Crystal record: Ba4Hf2ZrTiO12 (P4/mmm)

Ba4Hf2ZrTiO12 was modelled from Ba2HfTiO6 (Cm; itself made from BaTiO3 by substitution) by replacing 50% of the Ti by Zr in an ordered pattern.

r2SCAN: meta-GGA DFT (VASP), gave the structure
HSE06: hybrid DFT (VASP), at the r2SCAN geometry
PBEsol: plane-wave DFT (VASP), relaxed for itself

Computing times, on virtual CPUs of a shared Intel Xeon server
Method | k-points | One run
r2SCAN (VASP) | 4×4×3 | not given
r2SCAN (GPAW) | 4×4×3 | 18 min on 8 CPUs
PBEsol (VASP) | 4×4×3 | not given
revTPSS (VASP) | 4×4×3 | not given
HSE06 (VASP) | 2×2×2 | not given
One run is the wall time to compute the 20-atom cell from scratch, at fixed geometry with those k-points, plus any analysis of its bands, orbitals and charges, which differs between methods.

A static permittivity above about 25 can be sensitive to the pseudopotentials for Ba, Hf and Ti. Programs then differ by 10 to 40%, and two that agree can share an error.

data_Ba4Hf2ZrTiO12
_symmetry_space_group_name_H-M 'P4/mmm'
_symmetry_Int_Tables_number 123
_cell_length_a 5.843
_cell_length_b 5.843
_cell_length_c 8.269
_cell_angle_alpha 90
_cell_angle_beta 90
_cell_angle_gamma 90
loop_
_atom_site_label
_atom_site_fract_x
_atom_site_fract_y
_atom_site_fract_z
O1 0.2574 0.2574 0.5
O2 0 0 0.2497
O3 0.5 0.5 0.2569
O4 0.2503 0.2503 0
Zr1 0 0 0.5
Ti1 0.5 0.5 0.5
Ba1 0 0.5 0.2536
Hf1 0 0 0
Hf2 0.5 0.5 0

At 0 K, PBEsol finds no imaginary vibration at the zone centre, though the machine-learned potential MACE-MPA-0 finds it unstable, with imaginary vibration at the zone centre (down to 77i cm⁻¹).

Property | r2SCAN | HSE06 | PBEsol
Band gap (eV) | 2.83 | 3.88 | 2.39
Formation energy (eV/atom) | −3.649 | n/a | −3.427
Volume per atom (Å³) | 14.12 | n/a | 13.91
Mean static permittivity | n/a | n/a | 158.2

In r2SCAN the gap is direct in this ordered cell; the valence edge is mainly O p; the conduction edge is mainly Ti d and Zr d.